Relaxed structures: HfTe2

The amount of Ta in strained HfTe2 was varied, by putting it in place of one Hf atom in cells of 27 and 12 atoms. In each cell the atoms and the lattice normal to the strained plane relaxed.

HfTe2 (P-3m1), under -2.4% of biaxial strain in the (0001) plane, relaxed in r2SCAN+rVV10 (VASP):
{"group": "P-3m1", "cell": {"a": 3.841, "c": 6.898}, "sites": [["Hf", "1a", 0, 0, 0], ["Te", "2d", "1/3", "2/3", 0.7386]]}

HfTe2 (P-3m1), under -2.4% of biaxial strain in the (0001) plane, relaxed in optB88-vdW (SIESTA):
{"group": "P-3m1", "cell": {"a": 3.841, "c": 6.905}, "sites": [["Hf", "1a", 0, 0, 0], ["Te", "2d", "1/3", "2/3", 0.7351]]}

Ta substituting for Hf in HfTe2 (P-3m1), under -2.4% of biaxial strain in the (0001) plane, 11.1% Ta, relaxed in rev-vdW-DF2 (VASP):
{"group": "R-3m", "cell": {"a": 11.522, "c": 20.284}, "sites": [["Hf", "6c", 0, 0, 0.3339], ["Hf", "18f", 0, 0.3317, 0], ["Ta", "3a", 0, 0, 0], ["Te", "18h", 0.1089, 0.2178, 0.0889], ["Te", "18h", 0.1102, 0.5551, 0.0897], ["Te", "18h", 0.111, 0.5555, 0.4229]]}

Ta substituting for Hf in HfTe2 (P-3m1), under -2.4% of biaxial strain in the (0001) plane, 11.1% Ta, relaxed in optB88-vdW (SIESTA):
{"group": "R-3m", "cell": {"a": 11.522, "c": 20.577}, "sites": [["Hf", "6c", 0, 0, 0.3338], ["Hf", "18f", 0, 0.3319, 0], ["Ta", "3a", 0, 0, 0], ["Te", "18h", 0.1092, 0.2183, 0.0882], ["Te", "18h", 0.1104, 0.5552, 0.0887], ["Te", "18h", 0.111, 0.5555, 0.4221]]}

Ta substituting for Hf in HfTe2 (P-3m1), under -2.4% of biaxial strain in the (0001) plane, 25% Ta, relaxed in rev-vdW-DF2 (VASP):
{"group": "P-3m1", "cell": {"a": 7.681, "c": 6.737}, "sites": [["Hf", "3e", 0, 0.5, 0], ["Ta", "1a", 0, 0, 0], ["Te", "2d", "1/3", "2/3", 0.7294], ["Te", "6i", 0.1639, 0.3278, 0.2667]]}

Ta substituting for Hf in HfTe2 (P-3m1), under -2.4% of biaxial strain in the (0001) plane, 25% Ta, relaxed in r2SCAN+rVV10 (VASP):
{"group": "P-3m1", "cell": {"a": 7.681, "c": 6.861}, "sites": [["Hf", "3e", 0, 0.5, 0], ["Ta", "1a", 0, 0, 0], ["Te", "2d", "1/3", "2/3", 0.7366], ["Te", "6i", 0.164, 0.3279, 0.2596]]}

Ta substituting for Hf in HfTe2 (P-3m1), under -2.4% of biaxial strain in the (0001) plane, 25% Ta, relaxed in optB88-vdW (SIESTA):
{"group": "P-3m1", "cell": {"a": 7.681, "c": 6.842}, "sites": [["Hf", "3e", 0, 0.5, 0], ["Ta", "1a", 0, 0, 0], ["Te", "2d", "1/3", "2/3", 0.7323], ["Te", "6i", 0.1644, 0.3289, 0.2644]]}
